Mo2WN (P63/mmc)

This crystal was built from Mo2CrN (P63/mmc; itself made from Ti2AlN by substitution) by replacing Cr by W.

How was it computed?
The geometry is from PBEsol (Quantum ESPRESSO, 50 Ry cutoff) under symmetry constraints. Single-point runs followed with r2SCAN (VASP). Values from the machine-learned potential SevenNet-0 follow a separate relaxation.

Computing times, on virtual CPUs of a shared Intel Xeon server
Method | k-points | One run
PBEsol (Quantum ESPRESSO) | 14×14×3 | 88 s on 6 CPUs
r2SCAN (VASP) | 14×14×3 | not given
SevenNet-0 | n/a | under 1 s on 1 CPU
One run is the wall time to compute the 8-atom cell from scratch, at fixed geometry with those k-points, plus any analysis of its bands, orbitals and charges, which differs between methods.

A machine-learned potential finds that this structure, once disturbed, distorts and gains at least 145 meV per atom. The density of states is a broadened average over interpolated bands, and can be 20% or more from the value at the Fermi level itself.

Where are the atoms?
data_Mo2WN
_symmetry_space_group_name_H-M 'P63/mmc'
_symmetry_Int_Tables_number 194
_cell_length_a 2.845
_cell_length_b 2.845
_cell_length_c 14.77
_cell_angle_alpha 90
_cell_angle_beta 90
_cell_angle_gamma 120
loop_
_atom_site_label
_atom_site_fract_x
_atom_site_fract_y
_atom_site_fract_z
N1 0 0 0
W1 0.6667 0.3333 0.25
Mo1 0.3333 0.6667 0.0895

What does the calculation predict?
Property | Method and value
Formation energy (eV/atom) | PBEsol gives −0.083, SevenNet-0 gives −0.154
Volume per atom (Å³) | PBEsol gives 12.94, SevenNet-0 gives 13.25
Bulk modulus (GPa) | SevenNet-0 gives 270
Density of states at E_F (states/eV per atom) | PBEsol gives 0.68, r2SCAN gives 0.62

It has no band gap in PBEsol, and the states at the Fermi level are mainly Mo d and W d.

What is known of its stability?
At 0 K, SevenNet-0 finds it unstable, with imaginary vibration in a supercell of 32 atoms (down to 31i cm⁻¹).